Tetragonal Zr2Ir3Pt3B2 from first principles

This crystal was derived from Hf2Rh3Pt3B2 (P4mm; itself made from ScRh3B by substitution) by replacing Rh by Ir, then replacing Hf by Zr.

The geometry is from PBE (420 eV cutoff) under symmetry constraints. Values from the machine-learned potential MACE-MPA-0 and r2SCAN follow a separate relaxation.

Computing times, on virtual CPUs of a shared Intel Xeon (Granite Rapids) server
Method | k-points | One run
PBE | 8×8×4 | 1.8 min on 1 CPU
r2SCAN | 8×8×4 | 69 s on 1 CPU
MACE-MPA-0 | n/a | under 1 s on 1 CPU
One run is the wall time to compute the 10-atom cell from scratch, at fixed geometry with those k-points, plus any analysis of its bands, orbitals and charges, which differs between methods.

A machine-learned potential finds that this structure, once disturbed, distorts and gains at least 84 meV per atom. The density of states is a broadened average over interpolated bands, and can be 20% or more from the value at the Fermi level itself.

data_Zr2Ir3Pt3B2
_symmetry_space_group_name_H-M 'P4mm'
_symmetry_Int_Tables_number 99
_cell_length_a 3.972
_cell_length_b 3.972
_cell_length_c 9.571
_cell_angle_alpha 90
_cell_angle_beta 90
_cell_angle_gamma 90
loop_
_atom_site_label
_atom_site_fract_x
_atom_site_fract_y
_atom_site_fract_z
B1 0.5 0.5 0.1893
B2 0.5 0.5 0.6936
Ir1 0.5 0.5 0.4842
Ir2 0 0.5 0.7793
Zr1 0 0 0.0033
Zr2 0 0 0.531
Pt1 0.5 0.5 0.9785
Pt2 0 0.5 0.2807

Formation energy (eV/atom): PBE gives −0.630, MACE-MPA-0 gives −0.586, r2SCAN gives −0.691
Volume per atom (Å³): PBE gives 15.10, MACE-MPA-0 gives 15.03, r2SCAN gives 14.88
Bulk modulus (GPa): MACE-MPA-0 gives 223
Density of states at E_F (states/eV per atom): PBE gives 0.41, r2SCAN gives 0.38

It has no band gap in PBE, and the states at the Fermi level are mainly Ir d and Pt d.

At 0 K, MACE-MPA-0 finds it unstable, with imaginary vibration in a supercell of 40 atoms (down to 33i cm⁻¹).